Relaxed structures: KAgSiF6

One point defect at a time was put into KAgSiF6: K interstitial; O interstitial. The perfect cell has 27 atoms. Its lattice was held, and the atoms relaxed.

KAgSiF6 (P312), relaxed in BEEF-vdW (VASP):
{"group": "P312", "cell": {"a": 5.899, "c": 5.074}, "sites": [["Ag", "1f", "2/3", "1/3", 0.5], ["F", "6l", 0.0943, 0.4266, 0.3042], ["K", "1a", 0, 0, 0], ["Si", "1d", "1/3", "2/3", 0.5]]}

A neutral K interstitial in KAgSiF6 (P312), 27-atom cell, relaxed in r2SCAN (our DFT code):
{"group": "R32", "cell": {"a": 9.933, "c": 15.021}, "sites": [["Ag", "3b", 0, 0, 0.5], ["Ag", "6c", 0, 0, 0.3135], ["F", "18f", 0.0544, 0.5797, 0.2296], ["F", "18f", 0.0572, 0.8239, 0.2367], ["F", "18f", 0.085, 0.5655, 0.563], ["K", "3a", 0, 0, 0], ["K", "9d", 0, 0.349, 0], ["Si", "9e", 0, 0.6433, 0.5]]}

A neutral K interstitial in KAgSiF6 (P312), 27-atom cell, relaxed in PBEsol (our DFT code):
{"group": "R32", "cell": {"a": 9.898, "c": 15.362}, "sites": [["Ag", "3b", 0, 0, 0.5], ["Ag", "6c", 0, 0, 0.3145], ["F", "18f", 0.0567, 0.5801, 0.2286], ["F", "18f", 0.0586, 0.8264, 0.2351], ["F", "18f", 0.0848, 0.5655, 0.5628], ["K", "3a", 0, 0, 0], ["K", "9d", 0, 0.3501, 0], ["Si", "9e", 0, 0.6435, 0.5]]}

A neutral K interstitial in KAgSiF6 (P312), 27-atom cell, relaxed in BEEF-vdW (VASP):
{"group": "R32", "cell": {"a": 10.217, "c": 15.221}, "sites": [["Ag", "3a", 0, 0, 0], ["Ag", "6c", 0, 0, 0.1918], ["F", "18f", 0.0505, 0.576, 0.7279], ["F", "18f", 0.0552, 0.8174, 0.74], ["F", "18f", 0.0878, 0.5681, 0.061], ["K", "3b", 0, 0, 0.5], ["K", "9e", 0, 0.3459, 0.5], ["Si", "9d", 0, 0.6437, 0]]}

A neutral O interstitial in KAgSiF6 (P312), 27-atom cell, spin-polarized, relaxed in r2SCAN (our DFT code) (doubtful):
{"group": "R32", "cell": {"a": 9.933, "c": 15.021}, "sites": [["Ag", "3b", 0, 0, 0.5], ["Ag", "6c", 0, 0, 0.1332], ["F", "18f", 0.0572, 0.5737, 0.5715], ["F", "18f", 0.0573, 0.8159, 0.5726], ["F", "18f", 0.0907, 0.8486, 0.2132], ["K", "9d", 0, 0.3424, 0], ["O", "3a", 0, 0, 0], ["Si", "9e", 0, 0.666, 0.5]]}

A neutral O interstitial in KAgSiF6 (P312), 27-atom cell, spin-polarized, relaxed in PBEsol (our DFT code):
{"group": "R32", "cell": {"a": 9.898, "c": 15.362}, "sites": [["Ag", "3b", 0, 0, 0.5], ["Ag", "6c", 0, 0, 0.1287], ["F", "18f", 0.0557, 0.571, 0.571], ["F", "18f", 0.0558, 0.8153, 0.5718], ["F", "18f", 0.0902, 0.8511, 0.211], ["K", "9d", 0, 0.3455, 0], ["O", "3a", 0, 0, 0], ["Si", "9e", 0, 0.6648, 0.5]]}

A neutral O interstitial in KAgSiF6 (P312), 27-atom cell, spin-polarized, relaxed in BEEF-vdW (VASP):
{"group": "R32", "cell": {"a": 10.217, "c": 15.221}, "sites": [["Ag", "3a", 0, 0, 0], ["Ag", "6c", 0, 0, 0.3649], ["F", "18f", 0.0586, 0.5756, 0.071], ["F", "18f", 0.0597, 0.8156, 0.072], ["F", "18f", 0.0887, 0.8449, 0.7155], ["K", "9e", 0, 0.3431, 0.5], ["O", "3b", 0, 0, 0.5], ["Si", "9d", 0, 0.6658, 0]]}
